Relaxed structures: Sc9Al9SN17

A second S atom was put on N sites at different distances from the first, in S-doped ScAlN2. All runs used one cell of 36 atoms, in which the atoms and the lattice relaxed.

Sc9Al9SN17 (P31m), spin-polarized, relaxed in PBE (VASP):
{"group": "P31m", "cell": {"a": 5.776, "c": 16.12}, "sites": [["Al", "1a", 0, 0, 0.1562], ["Al", "1a", 0, 0, 0.853], ["Al", "2b", "1/3", "2/3", 0.1514], ["Al", "2b", "1/3", "2/3", 0.8562], ["Al", "3c", 0, 0.6694, 0.0039], ["N", "1a", 0, 0, 0.2763], ["N", "1a", 0, 0, 0.9715], ["N", "2b", "1/3", "2/3", 0.2677], ["N", "2b", "1/3", "2/3", 0.6326], ["N", "2b", "1/3", "2/3", 0.9744], ["N", "3c", 0, 0.6528, 0.4438], ["N", "3c", 0, 0.6639, 0.8228], ["N", "3c", 0, 0.6698, 0.1225], ["S", "1a", 0, 0, 0.6203], ["Sc", "1a", 0, 0, 0.4688], ["Sc", "2b", "1/3", "2/3", 0.4966], ["Sc", "3c", 0, 0.6296, 0.6877], ["Sc", "3c", 0, 0.6579, 0.3114]]}

Sc9Al9S2N16 (P3), close pair, relaxed in PBE (VASP):
{"group": "P3", "cell": {"a": 5.812, "c": 16.31}, "sites": [["Al", "1a", 0, 0, 0.1466], ["Al", "1a", 0, 0, 0.8448], ["Al", "1b", "1/3", "2/3", 0.1362], ["Al", "1b", "1/3", "2/3", 0.852], ["Al", "1c", "2/3", "1/3", 0.134], ["Al", "1c", "2/3", "1/3", 0.8557], ["Al", "3d", 0.0024, 0.3288, 0.9949], ["N", "1a", 0, 0, 0.0277], ["N", "1a", 0, 0, 0.7242], ["N", "1b", "1/3", "2/3", 0.0193], ["N", "1b", "1/3", "2/3", 0.7357], ["N", "1c", "2/3", "1/3", 0.017], ["N", "1c", "2/3", "1/3", 0.3443], ["N", "1c", "2/3", "1/3", 0.741], ["N", "3d", 0.0026, 0.3278, 0.8772], ["N", "3d", 0.3539, 0.0012, 0.1658], ["N", "3d", 0.3601, 0.0124, 0.566], ["S", "1a", 0, 0, 0.4019], ["S", "1b", "1/3", "2/3", 0.3701], ["Sc", "1a", 0, 0, 0.55], ["Sc", "1b", "1/3", "2/3", 0.5261], ["Sc", "1c", "2/3", "1/3", 0.5048], ["Sc", "3d", 0.3299, 0.0318, 0.2944], ["Sc", "3d", 0.3483, 0.0049, 0.6978]]}

Sc9Al9S2N16 (Cm), middle pair, relaxed in PBE (VASP):
{"group": "Cm", "cell": {"a": 5.78, "b": 10.043, "c": 16.419, "beta": 93.1}, "sites": [["Al", "2a", 0.0211, 0, 0.1618], ["Al", "2a", 0.3225, 0, 0.0075], ["Al", "2a", 0.4266, 0.5, 0.86], ["Al", "4b", 0.0118, 0.3363, 0.1565], ["Al", "4b", 0.3271, 0.3346, 0.0113], ["Al", "4b", 0.4907, 0.1867, 0.8624], ["N", "2a", 0.0423, 0, 0.2786], ["N", "2a", 0.3395, 0, 0.1224], ["N", "2a", 0.389, 0, 0.4596], ["N", "2a", 0.4843, 0.5, 0.9752], ["N", "4b", 0.0253, 0.3396, 0.2696], ["N", "4b", 0.2977, 0.3319, 0.8279], ["N", "4b", 0.3452, 0.3348, 0.1268], ["N", "4b", 0.3715, 0.3235, 0.4359], ["N", "4b", 0.4654, 0.1837, 0.6253], ["N", "4b", 0.488, 0.1676, 0.9774], ["S", "2a", 0.2937, 0, 0.8024], ["S", "2a", 0.3974, 0.5, 0.6063], ["Sc", "2a", 0.0313, 0, 0.4664], ["Sc", "2a", 0.3212, 0, 0.6368], ["Sc", "2a", 0.3832, 0, 0.3243], ["Sc", "4b", 0.0602, 0.3263, 0.4975], ["Sc", "4b", 0.2748, 0.315, 0.6889], ["Sc", "4b", 0.3662, 0.3283, 0.3099]]}

Sc9Al9S2N16 (P31m), far pair, spin-polarized, relaxed in PBE (VASP):
{"group": "P31m", "cell": {"a": 5.798, "c": 16.385}, "sites": [["Al", "1a", 0, 0, 0.1303], ["Al", "1a", 0, 0, 0.8542], ["Al", "2b", "1/3", "2/3", 0.1481], ["Al", "2b", "1/3", "2/3", 0.8537], ["Al", "3c", 0, 0.6614, 0.9981], ["N", "1a", 0, 0, 0.973], ["N", "2b", "1/3", "2/3", 0.2632], ["N", "2b", "1/3", "2/3", 0.6406], ["N", "2b", "1/3", "2/3", 0.9701], ["N", "3c", 0, 0.6396, 0.4496], ["N", "3c", 0, 0.6659, 0.1153], ["N", "3c", 0, 0.6668, 0.8246], ["S", "1a", 0, 0, 0.2821], ["S", "1a", 0, 0, 0.6128], ["Sc", "1a", 0, 0, 0.4608], ["Sc", "2b", "1/3", "2/3", 0.5066], ["Sc", "3c", 0, 0.5985, 0.3228], ["Sc", "3c", 0, 0.6422, 0.6903]]}
